Crystal record: Hf2Ta2C3 (R3m)

The starting structure is that of Ta4C3 (R3m), with 1/2 of the Ta replaced by Hf in one ordered arrangement.

Our DFT code relaxed the cell in r2SCAN, with our DFT code's soft PAW datasets, plane waves to 500 eV, Gaussian smearing of 0.1 eV. That geometry also served for the hybrid HSE06 (our DFT code). A copy was also relaxed with PBEsol (our DFT code) and the machine-learned potential PET-OMAD-S.

Computing times, on virtual CPUs of a shared AMD EPYC server
Method | k-points | One run
r2SCAN (our DFT code) | 12×12×12 | 2.7 min on 1 CPU
r2SCAN (VASP) | 12×12×12 | not given
PBEsol (our DFT code) | 12×12×12 | 96 s on 1 CPU
r2SCAN+SOC (our DFT code) | 12×12×12 | 3.3 min on 2 CPUs
HSE06 (our DFT code) | 11×11×11 | 71 s on 16 CPUs
PET-OMAD-S | n/a | under 1 s on 1 CPU
One run is the wall time to compute the 7-atom cell from scratch, at fixed geometry with those k-points, plus any analysis of its bands, orbitals and charges, which differs between methods.

The formation energy's elemental references include diamond-cubic C. HSE06 tends to make a metal's bands too wide and its moments too large, so a GGA is often nearer to measurement. The density of states is a broadened average over interpolated bands, and can be 20% or more from the value at the Fermi level itself.

Property | r2SCAN | HSE06 | PBEsol | PET-OMAD-S
Formation energy (eV/atom) | −0.825 | n/a | −0.749 | −0.765
Volume per atom (Å³) | 13.14 | n/a | 12.89 | 12.96
Bulk modulus (GPa) | n/a | n/a | 236 | 213
Density of states at E_F (states/eV per atom) | 0.31 | 0.24 | 0.36 | n/a
Highest phonon at Γ (cm⁻¹) | n/a | n/a | 686 | 676

It has no band gap in r2SCAN, and the states at the Fermi level are mainly Hf d and Ta d. It has none in HSE06 either.

At 0 K, PET-OMAD-S finds no imaginary vibration in a supercell of 28 atoms.

{"space_group": "R3m (No. 160, hexagonal axes)", "abc_angstrom": [3.203, 3.203, 31.05], "angles": [90, 90, 120], "sites": [["C", "3a", 0, 0, 0.5009], ["C", "3a", 0, 0, 0.9944], ["C", "3a", 0, 0, 0.0859], ["Hf", "3a", 0, 0, 0.3759], ["Hf", "3a", 0, 0, 0.2088], ["Ta", "3a", 0, 0, 0.6262], ["Ta", "3a", 0, 0, 0.7929]]}